Relaxed structures: Sc5InN6

One point defect at a time was put into Sc5InN6: N vacancy (site 4 of 4); Sc vacancy (site 3 of 3). The perfect cell has 24 atoms. Its lattice was held, and the atoms relaxed.

A neutral N vacancy (site 4 of 4) in Sc5InN6 (Cmmm), 24-atom cell, relaxed in PBE (VASP):
{"group": "C2/m", "cell": {"a": 9.103, "b": 9.101, "c": 7.205, "beta": 108.41}, "sites": [["In", "4i", 0.2298, 0, 0.9997], ["N", "2b", 0, 0.5, 0], ["N", "4e", 0.25, 0.25, 0], ["N", "4i", 0.1635, 0, 0.6538], ["N", "4i", 0.1635, 0.5, 0.654], ["N", "8j", 0.082, 0.2487, 0.328], ["Sc", "4g", 0, 0.2669, 0], ["Sc", "4i", 0.0833, 0.5, 0.336], ["Sc", "4i", 0.0876, 0, 0.3482], ["Sc", "8j", 0.1667, 0.2513, 0.6668]]}

A neutral Sc vacancy (site 3 of 3) in Sc5InN6 (Cmmm), 24-atom cell, spin-polarized, relaxed in PBE (VASP):
{"group": "C2/m", "cell": {"a": 9.103, "b": 9.101, "c": 7.205, "beta": 108.41}, "sites": [["In", "4e", 0.25, 0.25, 0], ["N", "4g", 0, 0.264, 0], ["N", "4i", 0.0832, 0.5, 0.3342], ["N", "4i", 0.0899, 0, 0.3539], ["N", "4i", 0.2352, 0.5, 0.9982], ["N", "8j", 0.1641, 0.2508, 0.6579], ["Sc", "2b", 0, 0.5, 0], ["Sc", "4i", 0.1632, 0, 0.6742], ["Sc", "4i", 0.1704, 0.5, 0.6662], ["Sc", "8j", 0.0825, 0.2448, 0.328]]}
